Relaxed structures: WRu3Si4

Shear strain was applied to WRu3Si4 between [11-20] and [1-100]. The strain is the decrease of the right angle between them, in hundredths of a radian. Indices refer to the conventional cell of the ordered crystal (R3). On the cubic axes of the simpler crystal in which Ru and W aren't told apart, [11-20] is of the type <110> and [1-100] is of the type <211>. Only the atoms relaxed in the strained cells.

WRu3Si4 (R3), relaxed in LDA (VASP):
{"group": "R3", "cell": {"a": 6.662, "c": 8.17}, "sites": [["Ru", "9b", 0.0136, 0.2621, 0.8717], ["Si", "3a", 0, 0, 0.0839], ["Si", "9b", 0.1076, 0.7046, 0.3059], ["W", "3a", 0, 0, 0.3834]]}

WRu3Si4 (R3), relaxed in GAM (VASP):
{"group": "R3", "cell": {"a": 6.592, "c": 8.145}, "sites": [["Ru", "9b", 0.024, 0.2671, 0.869], ["Si", "3a", 0, 0, 0.0882], ["Si", "9b", 0.1049, 0.6996, 0.3049], ["W", "3a", 0, 0, 0.39]]}

WRu3Si4 (R3), relaxed in r2SCAN+SOC (our DFT code):
{"group": "R3", "cell": {"a": 6.7, "c": 8.228}, "sites": [["Ru", "9b", 0.0115, 0.261, 0.8722], ["Si", "3a", 0, 0, 0.0835], ["Si", "9b", 0.1087, 0.705, 0.306], ["W", "3a", 0, 0, 0.3819]]}

WRu3Si4 (R3), +0.75% shear strain between [11-20] and [1-100], relaxed in r2SCAN (our DFT code):
8
Lattice="3.3578 1.947 -2.7426 -0.0145 -3.8689 -2.7426 -3.3433 1.9219 -2.7426" pbc="T T T"
Si -0.628 -1.527 -5.26
Si 1.636 0.229 -5.26
Si -1.004 1.299 -5.259
Ru 1.634 -1.995 -4.433
Ru -2.556 -0.43 -4.434
Ru 0.92 2.423 -4.434
W -0.003 0 -3.143
Si 0 0.002 -0.688

WRu3Si4 (R3), +0.75% shear strain between [11-20] and [1-100], relaxed in PBEsol (our DFT code):
8
Lattice="3.3483 1.9415 -2.7332 -0.0145 -3.858 -2.7332 -3.3339 1.9165 -2.7332" pbc="T T T"
Si -0.633 -1.526 -5.241
Si 1.637 0.224 -5.241
Si -1 1.302 -5.24
Ru 1.628 -2 -4.414
Ru -2.558 -0.422 -4.415
Ru 0.928 2.421 -4.415
W -0.002 0 -3.143
Si 0 0.002 -0.689

WRu3Si4 (R3), +0.75% shear strain between [11-20] and [1-100], relaxed in GAM (VASP):
8
Lattice="3.3029 1.9152 -2.7151 -0.0143 -3.8056 -2.7151 -3.2886 1.8904 -2.7151" pbc="T T T"
Si -0.65 -1.496 -5.196
Si 1.615 0.194 -5.199
Si -0.964 1.299 -5.2
Ru 1.607 -2.035 -4.364
Ru -2.576 -0.386 -4.364
Ru 0.967 2.42 -4.363
W -0.003 -0.001 -3.177
Si 0.003 0.006 -0.719

WRu3Si4 (R3), +0.75% shear strain between [11-20] and [1-100], relaxed in r2SCAN+SOC (our DFT code):
8
Lattice="3.3574 1.9468 -2.7428 -0.0145 -3.8684 -2.7428 -3.3429 1.9216 -2.7428" pbc="T T T"
Si -0.628 -1.527 -5.261
Si 1.636 0.228 -5.261
Si -1.003 1.299 -5.26
Ru 1.633 -1.995 -4.433
Ru -2.556 -0.429 -4.434
Ru 0.921 2.422 -4.434
W -0.003 0 -3.142
Si 0 0.002 -0.687

WRu3Si4 (R3), +0.75% shear strain between [11-20] and [1-100], relaxed in HSE06 (our DFT code):
8
Lattice="3.3471 1.9408 -2.732 -0.0145 -3.8566 -2.732 -3.3327 1.9158 -2.732" pbc="T T T"
Si -0.626 -1.523 -5.239
Si 1.632 0.227 -5.238
Si -1.002 1.298 -5.239
Ru 1.627 -1.977 -4.42
Ru -2.537 -0.432 -4.421
Ru 0.908 2.406 -4.421
W -0.004 0 -3.119
Si 0.001 0.002 -0.686

WRu3Si4 (R3), +1.5% shear strain between [11-20] and [1-100], relaxed in r2SCAN (our DFT code):
8
Lattice="3.365 1.9596 -2.7426 -0.029 -3.8689 -2.7426 -3.336 1.9093 -2.7426" pbc="T T T"
Si -0.632 -1.529 -5.261
Si 1.639 0.234 -5.26
Si -0.998 1.294 -5.259
Ru 1.627 -1.989 -4.433
Ru -2.56 -0.439 -4.434
Ru 0.929 2.424 -4.434
W -0.005 0 -3.143
Si 0 0.005 -0.688

WRu3Si4 (R3), +1.5% shear strain between [11-20] and [1-100], relaxed in PBEsol (our DFT code):
8
Lattice="3.3556 1.954 -2.7332 -0.0289 -3.858 -2.7332 -3.3266 1.9039 -2.7332" pbc="T T T"
Si -0.637 -1.528 -5.242
Si 1.64 0.23 -5.241
Si -0.995 1.298 -5.24
Ru 1.621 -1.994 -4.414
Ru -2.561 -0.432 -4.415
Ru 0.936 2.422 -4.415
W -0.005 0 -3.144
Si 0.001 0.004 -0.689

WRu3Si4 (R3), +1.5% shear strain between [11-20] and [1-100], relaxed in GAM (VASP):
8
Lattice="3.31 1.9275 -2.7151 -0.0285 -3.8056 -2.7151 -3.2815 1.8781 -2.7151" pbc="T T T"
Si -0.655 -1.5 -5.194
Si 1.616 0.199 -5.2
Si -0.957 1.294 -5.201
Ru 1.6 -2.029 -4.364
Ru -2.578 -0.395 -4.364
Ru 0.974 2.422 -4.362
W -0.006 -0.002 -3.177
Si 0.006 0.011 -0.719

WRu3Si4 (R3), +1.5% shear strain between [11-20] and [1-100], relaxed in r2SCAN+SOC (our DFT code):
8
Lattice="3.3646 1.9593 -2.7428 -0.029 -3.8684 -2.7428 -3.3356 1.9091 -2.7428" pbc="T T T"
Si -0.633 -1.529 -5.262
Si 1.639 0.234 -5.261
Si -0.998 1.295 -5.259
Ru 1.626 -1.989 -4.433
Ru -2.559 -0.438 -4.434
Ru 0.929 2.423 -4.434
W -0.005 0 -3.142
Si 0 0.005 -0.687

WRu3Si4 (R3), +1.5% shear strain between [11-20] and [1-100], relaxed in HSE06 (our DFT code):
8
Lattice="3.3544 1.9533 -2.732 -0.0289 -3.8566 -2.732 -3.3254 1.9032 -2.732" pbc="T T T"
Si -0.629 -1.524 -5.239
Si 1.635 0.232 -5.238
Si -0.996 1.295 -5.239
Ru 1.62 -1.972 -4.419
Ru -2.54 -0.442 -4.421
Ru 0.916 2.407 -4.422
W -0.007 0 -3.119
Si 0.001 0.003 -0.685

WRu3Si4 (R3), +2.25% shear strain between [11-20] and [1-100], relaxed in r2SCAN (our DFT code):
8
Lattice="3.3723 1.9721 -2.7426 -0.0435 -3.8689 -2.7426 -3.3288 1.8967 -2.7426" pbc="T T T"
Si -0.636 -1.53 -5.261
Si 1.642 0.24 -5.26
Si -0.993 1.29 -5.258
Ru 1.62 -1.983 -4.432
Ru -2.563 -0.449 -4.434
Ru 0.937 2.425 -4.434
W -0.008 0 -3.143
Si 0.001 0.007 -0.688

WRu3Si4 (R3), +2.25% shear strain between [11-20] and [1-100], relaxed in PBEsol (our DFT code):
8
Lattice="3.3628 1.9666 -2.7332 -0.0434 -3.858 -2.7332 -3.3194 1.8914 -2.7332" pbc="T T T"
Si -0.641 -1.529 -5.242
Si 1.643 0.236 -5.241
Si -0.989 1.293 -5.24
Ru 1.614 -1.988 -4.413
Ru -2.564 -0.441 -4.415
Ru 0.944 2.424 -4.415
W -0.008 -0.001 -3.144
Si 0.001 0.006 -0.689

WRu3Si4 (R3), +2.25% shear strain between [11-20] and [1-100], relaxed in LDA (VASP):
8
Lattice="3.3528 1.9607 -2.7234 -0.0433 -3.8465 -2.7234 -3.3095 1.8858 -2.7234" pbc="T T T"
Si -0.638 -1.526 -5.224
Si 1.639 0.236 -5.222
Si -0.988 1.29 -5.221
Ru 1.609 -1.984 -4.397
Ru -2.558 -0.439 -4.399
Ru 0.942 2.418 -4.399
W -0.007 -0.001 -3.133
Si 0.001 0.007 -0.685

WRu3Si4 (R3), +2.25% shear strain between [11-20] and [1-100], relaxed in GAM (VASP):
8
Lattice="3.3172 1.9399 -2.7151 -0.0428 -3.8056 -2.7151 -3.2743 1.8657 -2.7151" pbc="T T T"
Si -0.661 -1.504 -5.192
Si 1.617 0.205 -5.201
Si -0.951 1.289 -5.203
Ru 1.593 -2.024 -4.364
Ru -2.581 -0.403 -4.364
Ru 0.982 2.424 -4.361
W -0.009 -0.003 -3.177
Si 0.009 0.016 -0.719

WRu3Si4 (R3), +2.25% shear strain between [11-20] and [1-100], relaxed in r2SCAN+SOC (our DFT code):
8
Lattice="3.3719 1.9719 -2.7428 -0.0435 -3.8684 -2.7428 -3.3284 1.8965 -2.7428" pbc="T T T"
Si -0.637 -1.53 -5.262
Si 1.642 0.239 -5.261
Si -0.992 1.291 -5.259
Ru 1.619 -1.983 -4.432
Ru -2.562 -0.448 -4.434
Ru 0.937 2.425 -4.435
W -0.008 -0.001 -3.143
Si 0.001 0.007 -0.687

WRu3Si4 (R3), +2.25% shear strain between [11-20] and [1-100], relaxed in HSE06 (our DFT code):
8
Lattice="3.3616 1.9659 -2.732 -0.0434 -3.8566 -2.732 -3.3182 1.8907 -2.732" pbc="T T T"
Si -0.632 -1.525 -5.24
Si 1.637 0.237 -5.238
Si -0.991 1.292 -5.239
Ru 1.614 -1.966 -4.419
Ru -2.543 -0.451 -4.421
Ru 0.925 2.408 -4.422
W -0.011 -0.001 -3.119
Si 0.002 0.005 -0.685
